Relaxed structures: NbRhSn

In NbRhSn, every Sn atom was replaced by Si, Ge or Pb. Each began in the structure of NbRhSn, and the atoms and the lattice relaxed within its symmetry.

NbRhSn (F-43m), relaxed in WC (GPAW):
{"group": "F-43m", "cell": {"a": 6.137}, "sites": [["Nb", "4a", 0, 0, 0], ["Rh", "4c", 0.25, 0.25, 0.25], ["Sn", "4b", 0, 0, 0.5]]}

NbRhSn (F-43m), relaxed in MS2 (GPAW):
{"group": "F-43m", "cell": {"a": 6.139}, "sites": [["Nb", "4a", 0, 0, 0], ["Rh", "4c", 0.25, 0.25, 0.25], ["Sn", "4b", 0, 0, 0.5]]}

NbRhSn (F-43m), relaxed in vdW-DF-cx (SIESTA):
{"group": "F-43m", "cell": {"a": 6.164}, "sites": [["Nb", "4a", 0, 0, 0], ["Rh", "4c", 0.25, 0.25, 0.25], ["Sn", "4b", 0, 0, 0.5]]}

NbRhSi (F-43m), relaxed in WC (GPAW):
{"group": "F-43m", "cell": {"a": 5.858}, "sites": [["Nb", "4a", 0, 0, 0], ["Rh", "4c", 0.25, 0.25, 0.25], ["Si", "4b", 0, 0, 0.5]]}

NbRhSi (F-43m), relaxed in MS2 (GPAW):
{"group": "F-43m", "cell": {"a": 5.866}, "sites": [["Nb", "4a", 0, 0, 0], ["Rh", "4c", 0.25, 0.25, 0.25], ["Si", "4b", 0, 0, 0.5]]}

NbRhSi (F-43m), relaxed in vdW-DF-cx (SIESTA):
{"group": "F-43m", "cell": {"a": 5.876}, "sites": [["Nb", "4a", 0, 0, 0], ["Rh", "4c", 0.25, 0.25, 0.25], ["Si", "4b", 0, 0, 0.5]]}

NbRhGe (F-43m), relaxed in WC (GPAW):
{"group": "F-43m", "cell": {"a": 5.92}, "sites": [["Ge", "4b", 0, 0, 0.5], ["Nb", "4a", 0, 0, 0], ["Rh", "4c", 0.25, 0.25, 0.25]]}

NbRhGe (F-43m), relaxed in MS2 (GPAW):
{"group": "F-43m", "cell": {"a": 5.919}, "sites": [["Ge", "4b", 0, 0, 0.5], ["Nb", "4a", 0, 0, 0], ["Rh", "4c", 0.25, 0.25, 0.25]]}

NbRhGe (F-43m), relaxed in vdW-DF-cx (SIESTA):
{"group": "F-43m", "cell": {"a": 5.944}, "sites": [["Ge", "4b", 0, 0, 0.5], ["Nb", "4a", 0, 0, 0], ["Rh", "4c", 0.25, 0.25, 0.25]]}

NbRhPb (F-43m), relaxed in WC (GPAW):
{"group": "F-43m", "cell": {"a": 6.221}, "sites": [["Nb", "4a", 0, 0, 0], ["Pb", "4b", 0, 0, 0.5], ["Rh", "4c", 0.25, 0.25, 0.25]]}

NbRhPb (F-43m), relaxed in MS2 (GPAW):
{"group": "F-43m", "cell": {"a": 6.218}, "sites": [["Nb", "4a", 0, 0, 0], ["Pb", "4b", 0, 0, 0.5], ["Rh", "4c", 0.25, 0.25, 0.25]]}

NbRhPb (F-43m), relaxed in vdW-DF-cx (SIESTA):
{"group": "F-43m", "cell": {"a": 6.25}, "sites": [["Nb", "4a", 0, 0, 0], ["Pb", "4b", 0, 0, 0.5], ["Rh", "4c", 0.25, 0.25, 0.25]]}

NbRhPb (F-43m), held on the lattice of NbRhSn, relaxed in r2SCAN (VASP):
{"group": "F-43m", "cell": {"a": 6.169}, "sites": [["Nb", "4a", 0, 0, 0], ["Pb", "4b", 0, 0, 0.5], ["Rh", "4c", 0.25, 0.25, 0.25]]}

NbRhPb (F-43m), held on the lattice of NbRhSn, relaxed in PBEsol (Quantum ESPRESSO):
{"group": "F-43m", "cell": {"a": 6.132}, "sites": [["Nb", "4a", 0, 0, 0], ["Pb", "4b", 0, 0, 0.5], ["Rh", "4c", 0.25, 0.25, 0.25]]}

NbRhPb (F-43m), held on the lattice of NbRhSn, relaxed in WC (GPAW):
{"group": "F-43m", "cell": {"a": 6.137}, "sites": [["Nb", "4a", 0, 0, 0], ["Pb", "4b", 0, 0, 0.5], ["Rh", "4c", 0.25, 0.25, 0.25]]}

NbRhPb (F-43m), held on the lattice of NbRhSn, relaxed in MS2 (GPAW):
{"group": "F-43m", "cell": {"a": 6.139}, "sites": [["Nb", "4a", 0, 0, 0], ["Pb", "4b", 0, 0, 0.5], ["Rh", "4c", 0.25, 0.25, 0.25]]}

NbRhPb (F-43m), held on the lattice of NbRhSn, relaxed in vdW-DF-cx (SIESTA):
{"group": "F-43m", "cell": {"a": 6.164}, "sites": [["Nb", "4a", 0, 0, 0], ["Pb", "4b", 0, 0, 0.5], ["Rh", "4c", 0.25, 0.25, 0.25]]}
